Orthorhombic Pd5In from first principles

This crystal was derived from Ag5In (Pmm2; itself made from Ag by substitution) by replacing Ag by Pd.

How was it computed?
We optimised the atoms and lattice with plane-wave PBEsol in VASP, keeping the symmetry.

Computing times, on virtual CPUs of a shared server
Method | k-points | One run
PBEsol (VASP) | 11×7×2 | 5.5 min on 2 CPUs
One run is the wall time to compute the 12-atom cell from scratch, at fixed geometry with those k-points, plus any analysis of its bands, orbitals and charges, which differs between methods.

The density of states is a broadened average over interpolated bands, and can be 20% or more from the value at the Fermi level itself. The orbitals' densities at the program's own Fermi level add up to more than the PBEsol density of states. Two such values in three are over 10% too low, and some by half.

Where are the atoms?
data_Pd5In
_symmetry_space_group_name_H-M 'Pmm2'
_symmetry_Int_Tables_number 25
_cell_length_a 2.952
_cell_length_b 4.427
_cell_length_c 14.25
_cell_angle_alpha 90
_cell_angle_beta 90
_cell_angle_gamma 90
loop_
_atom_site_label
_atom_site_fract_x
_atom_site_fract_y
_atom_site_fract_z
Pd1 0.5 0 0.9424
Pd2 0.5 0.5 0.7154
Pd3 0 0 0.7642
Pd4 0 0.5 0.5574
Pd5 0.5 0 0.5996
Pd6 0.5 0.5 0.3994
Pd7 0 0 0.4371
Pd8 0 0.5 0.2407
Pd9 0.5 0 0.2757
Pd10 0 0 0.1146
In1 0 0.5 0.8764
In2 0.5 0.5 0.0772

What does the calculation predict?
Property | PBEsol
Formation energy (eV/atom) | −0.159
Volume per atom (Å³) | 15.52
Density of states within 0.4 eV of E_F (states/eV per atom) | 1.06

It has no band gap in PBEsol, and the states at the Fermi level are mainly Pd d. The machine-learned potential PET-OMat-S has no result, as it relaxes the crystal to another structure.